Relaxed structures: Ta2O5

Films of Ta2O5 with (110) faces were cut to different thicknesses. Each has the bulk's composition, and bare surfaces. The in-plane lattice was held at the bulk's, and all atoms relaxed.

The (110) surface of Ta2O5 (Cmmm), 3.7 Å film, relaxed in PBEsol (VASP):
7
Lattice="3.8655 0 0 0 6.7866 0 0 0 15.3133" pbc="T T F"
O 0 1.048 6.49
O 1.933 5.802 6.82
Ta 0 5.857 7.281
O 0 3.937 7.657
Ta 0 2.016 8.032
O 1.933 2.071 8.494
O 0 0.039 8.824

The (110) surface of Ta2O5 (Cmmm), 7.3 Å film, relaxed in PBEsol (VASP):
14
Lattice="3.8655 0 0 0 6.7866 0 0 0 18.986" pbc="T T F"
O 0 1.012 6.536
O 1.933 5.828 6.803
Ta 0 5.967 7.204
O 0 3.982 7.37
Ta 0 2.237 7.998
O 1.933 2.106 8.219
O 0 6.605 8.923
O 0 2.355 10.063
O 1.933 0.067 10.766
Ta 0 6.723 10.988
O 0 4.977 11.616
Ta 0 2.992 11.782
O 1.933 3.132 12.183
O 0 1.161 12.45

The (110) surface of Ta2O5 (Cmmm), 11.0 Å film, relaxed in PBEsol (VASP):
21
Lattice="3.8655 0 0 0 6.7866 0 0 0 22.6587" pbc="T T F"
O 0 1.033 6.548
O 1.933 5.808 6.699
Ta 0 5.952 7.136
O 0 3.992 7.478
Ta 0 2.211 8.052
O 1.933 2.098 8.247
O 0 6.594 8.856
O 0 2.135 10.128
O 1.933 0.114 10.77
Ta 0 0.087 10.874
O 0 5.023 11.329
Ta 0 3.173 11.785
O 1.933 3.146 11.888
O 0 1.125 12.53
O 0 3.452 13.802
O 1.933 1.162 14.412
Ta 0 1.049 14.606
O 0 6.055 15.18
Ta 0 4.094 15.522
O 1.933 4.238 15.959
O 0 2.227 16.111
